Relaxed structures: LaLuTa2O8

In LaLuTa2O8, one Ta atom in 4 (site 1 of 2) was replaced by Nb or Hf. All runs used one cell of 24 atoms, in which the atoms and the lattice relaxed.

Nb substituting for Ta (site 1 of 2) in LaLuTa2O8 (C2), 1 in 4, relaxed in PBE (VASP):
24
Lattice="-0.237 -5.605 -3.91 -0.237 5.605 -3.91 7.1264 0 -0.0065" pbc="T T T"
O -0.311 -0.398 -6.016
Ta 4.991 1.121 -5.864
La 1.423 1.474 -5.861
O 3.177 -0.392 -5.703
O 0.07 -3.245 -5.432
O 3.631 2.363 -5.443
O 4.773 -2.275 -4.197
O 1.211 3.318 -4.194
O 1.672 -5.285 -4.107
O 5.268 0.334 -4.108
Lu -0.237 -1.464 -3.91
Nb 3.326 -1.156 -3.913
Lu 3.326 4.118 -3.913
Ta -0.237 4.469 -3.91
O 4.981 -5.285 -3.72
O 1.385 0.334 -3.719
O 1.879 -2.275 -3.63
O 5.441 3.318 -3.632
O 6.582 -3.245 -2.394
O 3.022 2.363 -2.384
O 3.476 -0.392 -2.124
Ta 1.662 1.121 -1.963
La 5.23 1.474 -1.965
O 6.963 -0.398 -1.81

Hf substituting for Ta (site 1 of 2) in LaLuTa2O8 (C2), 1 in 4, spin-polarized, relaxed in PBE (VASP):
24
Lattice="-0.2363 -5.5959 -3.9336 -0.2363 5.5959 -3.9336 7.1358 0 -0.0082" pbc="T T T"
O -0.346 -0.403 -6.026
Ta 4.955 1.082 -5.912
La 1.407 1.487 -5.894
O 3.217 -0.332 -5.846
O 0.106 -3.258 -5.48
O 3.635 2.384 -5.5
O 4.855 -2.328 -4.252
O 1.208 3.322 -4.208
O 1.591 -5.278 -4.09
O 5.193 0.317 -4.132
Lu -0.236 -1.528 -3.934
Hf 3.332 -1.098 -3.938
Lu 3.332 4.148 -3.938
Ta -0.236 4.495 -3.934
O 5.072 -5.278 -3.785
O 1.47 0.317 -3.743
O 5.455 3.322 -3.667
O 1.808 -2.328 -3.624
O 6.558 -3.258 -2.395
O 3.028 2.384 -2.375
O 3.446 -0.332 -2.029
Ta 1.708 1.082 -1.964
La 5.256 1.487 -1.981
O 7.01 -0.403 -1.849
